BaSrAg2AsSb (Imm2)

This crystal was built from Ba2Ag2AsSb (P-6m2) by replacing 50% of the Ba by Sr in an ordered pattern.

We optimised the atoms and lattice with plane-wave r2SCAN in VASP, keeping the symmetry. For comparison we relaxed it with PBEsol (VASP) and the machine-learned potential MACE-MPA-0.

Computing times, on virtual CPUs of a shared Intel Xeon server
Method | k-points | One run
r2SCAN (VASP) | 7×7×7 | 4.4 min on 16 CPUs
PBEsol (VASP) | 7×7×7 | 4.7 min on 8 CPUs
MACE-MPA-0 | n/a | under 1 s on 1 CPU
One run is the wall time to compute the 12-atom cell from scratch, at fixed geometry with those k-points, plus any analysis of its bands, orbitals and charges, which differs between methods.

The density of states is a broadened average over interpolated bands, and can be 20% or more from the value at the Fermi level itself.

The crystal is orthorhombic (Imm2). Its primitive cell in fractional coordinates:
a, b, c = 4.71, 8.163, 10.042 Å; α, β, γ = 113.98°, 103.56°, 90°
As 0.4983 0.1641 0.9966
As 0.0017 0.6675 0.0034
Ag 0.0008 0.3338 0.0016
Ag 0.4992 0.8322 0.9984
Ag 0.25 0.9154 0.5
Ag 0.75 0.418 0.5
Sb 0.75 0.0797 0.5
Sb 0.25 0.5865 0.5
Sr 0.8789 0.881 0.7578
Sr 0.6211 0.6232 0.2422
Ba 0.3801 0.3795 0.7603
Ba 0.1199 0.1193 0.2397

Property | r2SCAN | PBEsol | MACE-MPA-0
Formation energy (eV/atom) | −0.902 | −0.771 | −0.766
Volume per atom (Å³) | 28.41 | 27.29 | 28.64
Bulk modulus (GPa) | n/a | n/a | 40
Density of states within 0.4 eV of E_F (states/eV per atom) | 0.05 | 0.15 | n/a

It has no band gap in r2SCAN.

At 0 K, MACE-MPA-0 finds no imaginary vibration in a supercell of 48 atoms. Its r2SCAN energy of mixing from Ba2Ag2AsSb and Sr2Ag2AsSb in the P-6m2 structure is +8 meV/atom.